Tetragonal RuFe2Pt from first principles

The starting structure is that of CoFe (Pm-3m), with Co replaced by equal parts of Ru and Pt in one ordered arrangement.

Our DFT code relaxed the cell in PBEsol, with our DFT code's soft PAW datasets, plane waves to 420 eV, Gaussian smearing of 0.1 eV. That geometry also served for SCAN (VASP). A copy was also relaxed with the machine-learned potential SevenNet-0 and PBE (VASP).

Computing times, on virtual CPUs of a shared Intel Xeon (Granite Rapids) server
Method | k-points | One run
PBEsol (our DFT code) | 13×13×7 | 1.8 min on 1 CPU
PBE (VASP) | 13×13×7 | not given
SCAN (VASP) | 13×13×7 | not given
SevenNet-0 | n/a | under 1 s on 1 CPU
One run is the wall time to compute the 4-atom cell from scratch, at fixed geometry with those k-points, plus any analysis of its bands, orbitals and charges, which differs between methods.

A machine-learned potential finds that this structure, once disturbed, distorts and gains at least 67 meV per atom. The density of states is a broadened average over interpolated bands, and can be 20% or more from the value at the Fermi level itself. The Fermi velocity is from interpolated bands, which at times puts it 10 to 20% too low. Bulk RuFe2Pt was computed with parallel spins. At its relaxed geometry under PBEsol, the lower of two antiparallel starts ends about 50 meV per magnetic atom lower, so the moment, gap and stability given are not the ground state's.

The crystal is tetragonal (P4/mmm). Its primitive cell in extended XYZ format, in Å:
4
Lattice="3.0664 0 0 0 3.0664 0 0 0 5.4929" pbc="T T T"
Fe 0 0 4.18
Fe 0 0 1.313
Ru 1.533 1.533 0
Pt 1.533 1.533 2.746

Property | PBEsol | SevenNet-0 | SCAN | PBE
Formation energy (eV/atom) | 0.116 | −0.010 | n/a | n/a
Spin moment per atom (μB) | 1.43 | n/a | 1.95 | 1.84
Volume per atom (Å³) | 12.91 | 13.71 | n/a | n/a
Density of states at E_F (states/eV per atom) | 1.49 | n/a | 1.23 | 1.62
Highest phonon at Γ (cm⁻¹) | 223 | 271 | n/a | n/a
Mean Fermi velocity (10⁵ m/s) | 2.2 | n/a | 2.6 | 2.1

It has no band gap in PBEsol, and the states at the Fermi level are mainly Fe d and Ru d.

At 0 K, PBEsol finds no imaginary vibration at the zone centre, though SevenNet-0 finds it unstable against strain. In PBEsol it is unstable against its elements.